Computed properties of EuAuTeF (P4/nmm)

EuAuTeF was modelled from EuCuTeF (P4/nmm) by replacing Cu by Au.

Method
The geometry is from PBEsol (our DFT code, 420 eV cutoff) under symmetry constraints. Values from PBEsol+U (VASP; U = 6 eV on Eu f) follow a separate relaxation.

Computing times, on virtual CPUs of a shared AMD EPYC server
Method | k-points | One run
PBEsol (our DFT code) | 8×8×4 | 83 s on 1 CPU
PBEsol+U (VASP) | 8×8×4 | not given
r2SCAN (our DFT code) | 8×8×4 | 1.7 min on 1 CPU
HSE06 (our DFT code) | 8×8×4 | 65 s on 16 CPUs
One run is the wall time to compute the 8-atom cell from scratch, at fixed geometry with those k-points, plus any analysis of its bands, orbitals and charges, which differs between methods.

A machine-learned potential finds that this structure, once disturbed, distorts and gains at least 50 meV per atom. Spin-orbit coupling is left out of the properties listed below, though the crystal holds Te. PBEsol: Without U the 4f levels lie too near the Fermi level. PBEsol+U: An open 4f shell can settle in one of several states. Bulk EuAuTeF was computed with parallel spins. At its relaxed geometry under PBEsol, the lower of two antiparallel starts ends within 15 meV per magnetic atom, so the true order is left open.

Properties
Property | Method and value
Band gap (eV) | PBEsol gives 0.00, PBEsol+U gives 0.42
Formation energy (eV/atom) | PBEsol gives −1.794
Spin moment per atom (μB) | PBEsol gives 1.75, PBEsol+U gives 1.75
Volume per atom (Å³) | PBEsol gives 20.83, PBEsol+U gives 21.20

It has no band gap in PBEsol, and the states at the Fermi level are mainly Eu f. VdW-DF2 in the program VASP disagrees on the volume per atom, giving 24.54 Å³.

Stability
At 0 K, PBEsol finds a vibration that is very soft or unstable.

Structure
The crystal is tetragonal (P4/nmm). Its primitive cell in POSCAR format:
EuAuTeF
1.0
4.2072 0 0
0 4.2072 0
0 0 9.4134
F Au Te Eu
2 2 2 2
Direct
0 0 0.5
0.5 0.5 0.5
0 0 0
0.5 0.5 0
0.5 0 0.7925
0 0.5 0.2075
0.5 0 0.3538
0 0.5 0.6462